Relaxed structures: AlAsSiS

In AlAsSiS, every As atom was replaced by Sb or Bi. Each began in the structure of AlAsSiS, and the atoms and the lattice relaxed within its symmetry.

AlAsSiS (P3m1), relaxed in LDA (SIESTA):
{"group": "P3m1", "cell": {"a": 3.618, "c": 7.665}, "sites": [["Al", "1a", 0, 0, 0.9805], ["As", "1b", "1/3", "2/3", 0.442], ["S", "1c", "2/3", "1/3", 0.8481], ["Si", "1a", 0, 0, 0.2956]]}

AlSbSiS (P3m1), relaxed in rev-vdW-DF2 (VASP):
{"group": "P3m1", "cell": {"a": 3.839, "c": 8.012}, "sites": [["Al", "1a", 0, 0, 0.978], ["S", "1c", "2/3", "1/3", 0.8658], ["Sb", "1b", "1/3", "2/3", 0.4424], ["Si", "1a", 0, 0, 0.2801]]}

AlSbSiS (P3m1), relaxed in LDA (SIESTA):
{"group": "P3m1", "cell": {"a": 3.803, "c": 7.799}, "sites": [["Al", "1a", 0, 0, 0.9757], ["S", "1c", "2/3", "1/3", 0.8586], ["Sb", "1b", "1/3", "2/3", 0.4484], ["Si", "1a", 0, 0, 0.2836]]}

AlBiSiS (P3m1), relaxed in rev-vdW-DF2 (VASP):
{"group": "P3m1", "cell": {"a": 3.913, "c": 8.01}, "sites": [["Al", "1a", 0, 0, 0.9756], ["Bi", "1b", "1/3", "2/3", 0.4474], ["S", "1c", "2/3", "1/3", 0.8668], ["Si", "1a", 0, 0, 0.2765]]}

AlBiSiS (P3m1), relaxed in LDA (SIESTA):
{"group": "P3m1", "cell": {"a": 3.888, "c": 7.754}, "sites": [["Al", "1a", 0, 0, 0.9718], ["Bi", "1b", "1/3", "2/3", 0.4554], ["S", "1c", "2/3", "1/3", 0.8591], ["Si", "1a", 0, 0, 0.2801]]}

AlSbSiS (P3m1), held on the lattice of AlAsSiS, relaxed in r2SCAN+D3(BJ) (VASP):
{"group": "P3m1", "cell": {"a": 3.632, "c": 7.848}, "sites": [["Al", "1a", 0, 0, 0.977], ["S", "1c", "2/3", "1/3", 0.8548], ["Sb", "1b", "1/3", "2/3", 0.4538], ["Si", "1a", 0, 0, 0.2807]]}

AlSbSiS (P3m1), held on the lattice of AlAsSiS, relaxed in rev-vdW-DF2 (VASP):
{"group": "P3m1", "cell": {"a": 3.66, "c": 7.809}, "sites": [["Al", "1a", 0, 0, 0.9748], ["S", "1c", "2/3", "1/3", 0.8488], ["Sb", "1b", "1/3", "2/3", 0.4607], ["Si", "1a", 0, 0, 0.282]]}

AlSbSiS (P3m1), held on the lattice of AlAsSiS, relaxed in LDA (SIESTA):
{"group": "P3m1", "cell": {"a": 3.618, "c": 7.665}, "sites": [["Al", "1a", 0, 0, 0.9734], ["S", "1c", "2/3", "1/3", 0.8425], ["Sb", "1b", "1/3", "2/3", 0.4663], ["Si", "1a", 0, 0, 0.2842]]}
